Computed properties of GeCN2H5BrCl2 (Pmm2)

GeCN2H5BrCl2 was derived from PbCN2H5I3 (Pmm2) by replacing I by Br, then replacing 66.7% of the Br by Cl in an ordered pattern, then replacing Pb by Ge.

Method
The geometry is from r2SCAN (VASP, 520 eV cutoff) under symmetry constraints. Single-point runs followed with the hybrid HSE06@PBE (GPAW).

Computing times, on virtual CPUs of a shared server
Method | k-points | One run
r2SCAN (VASP) | 5×5×5 | not given
r2SCAN (GPAW) | 5×5×5 | 6.5 min on 8 CPUs
HSE06@PBE (GPAW) | 3×3×3 | 94 s on 2 CPUs
One run is the wall time to compute the 12-atom cell from scratch, at fixed geometry with those k-points, plus any analysis of its bands, orbitals and charges, which differs between methods.

A machine-learned potential finds that this structure, once disturbed, distorts and gains at least 44 meV per atom. The formation energy's elemental references include the Br2 molecule and diamond-cubic C.

Structure
The crystal is orthorhombic (Pmm2). Its primitive cell in JSON:
{"lattice_angstrom": [[0.0, 0.0, -5.554], [0.0, 5.7348, 0.0], [5.8561, 0.0, 0.0]], "species": ["H", "H", "H", "H", "H", "C", "N", "N", "Cl", "Cl", "Br", "Ge"], "fractional": [[0.5, 0.7235, 0.2772], [0.5, 0.2765, 0.2772], [0.5, 0.5, 0.7362], [0.5, 0.1588, 0.5526], [0.5, 0.8412, 0.5526], [0.5, 0.5, 0.5513], [0.5, 0.2987, 0.4488], [0.5, 0.7013, 0.4488], [0.0, 0.5, 0.9201], [0.5, 0.0, 0.9248], [0.0, 0.0, 0.3437], [0.0, 0.0, 0.9354]]}

Properties
Property | r2SCAN | HSE06@PBE
Band gap (eV) | 2.05 | 2.52
Formation energy (eV/atom) | −0.497 | n/a
Volume per atom (Å³) | 15.54 | n/a
Harmonic-mean electron mass (m_e) | 0.329 | n/a

In r2SCAN the gap is direct; the valence edge is mainly Cl p and Ge s; the conduction edge is mainly Ge p. Local-orbital PBEsol in the program SIESTA disagrees on the band gap, giving 1.35 eV. TASK in the program GPAW has no result, as it didn't converge within the allowed steps.

Stability
At 0 K, the machine-learned potential PET-OMat-S+D3(BJ) finds it unstable, with imaginary vibration at the zone centre (down to 166i cm⁻¹).